AlGa3PBi2Sb (Cm)

This crystal was derived from In4PAs2Sb (I-42m; itself made from In2PAs by substitution) by replacing In by Ga, then replacing As by Bi, then replacing 25% of the Ga by Al in an ordered pattern.

How was it computed?
PBEsol: plane-wave DFT (VASP), gave the structure
HSE06: hybrid DFT (VASP), at the PBEsol geometry
PET-MAD-S 1.6: machine-learned potential, relaxed for itself
LAK: meta-GGA DFT (VASP), at the PBEsol geometry

Computing times, on virtual CPUs of a shared server
Method | k-points | One run
PBEsol (VASP) | 6×6×6 | 4.2 min on 2 CPUs
LAK (VASP) | 6×6×6 | 6.1 min on 4 CPUs
HSE06 (VASP) | 3×3×3 | 5.3 min on 12 CPUs
PET-MAD-S 1.6 | n/a | under 1 s on 1 CPU
One run is the wall time to compute the 8-atom cell from scratch, at fixed geometry with those k-points, plus any analysis of its bands, orbitals and charges, which differs between methods.

Spin-orbit coupling is left out of the properties listed below, though the crystal holds Bi. The formation energy's elemental references include orthorhombic P.

What does the calculation predict?
Property | Method and value
Band gap (eV) | PBEsol gives 0.00, HSE06 gives 0.34, LAK gives 0.19
Formation energy (eV/atom) | PBEsol gives −0.058, PET-MAD-S 1.6 gives −0.152
Volume per atom (Å³) | PBEsol gives 27.65, PET-MAD-S 1.6 gives 27.96
Bulk modulus (GPa) | PET-MAD-S 1.6 gives 50

It has no band gap in PBEsol.

What is known of its stability?
At 0 K, PET-MAD-S 1.6 finds no imaginary vibration in a supercell of 64 atoms. Its PBEsol energy of mixing from Ga4PBi2Sb and Al4PBi2Sb in the I-42m structure is +3 meV/atom.

Where are the atoms?
The crystal is monoclinic (Cm). Its primitive cell in POSCAR format:
AlGa3PBi2Sb
1.0
6.0635 0 4.2734
6.0635 0 -4.2735
-6.0635 4.269 0
P Bi Al Ga Sb
1 2 1 3 1
Direct
0.4976 0.5013 0
0.7511 0.251 0.5016
0.2495 0.7494 0.4984
0.841 0.3843 0
0.1553 0.155 0.5396
0.3869 0.8451 0
0.6158 0.6154 0.4604
0.0028 0.9984 0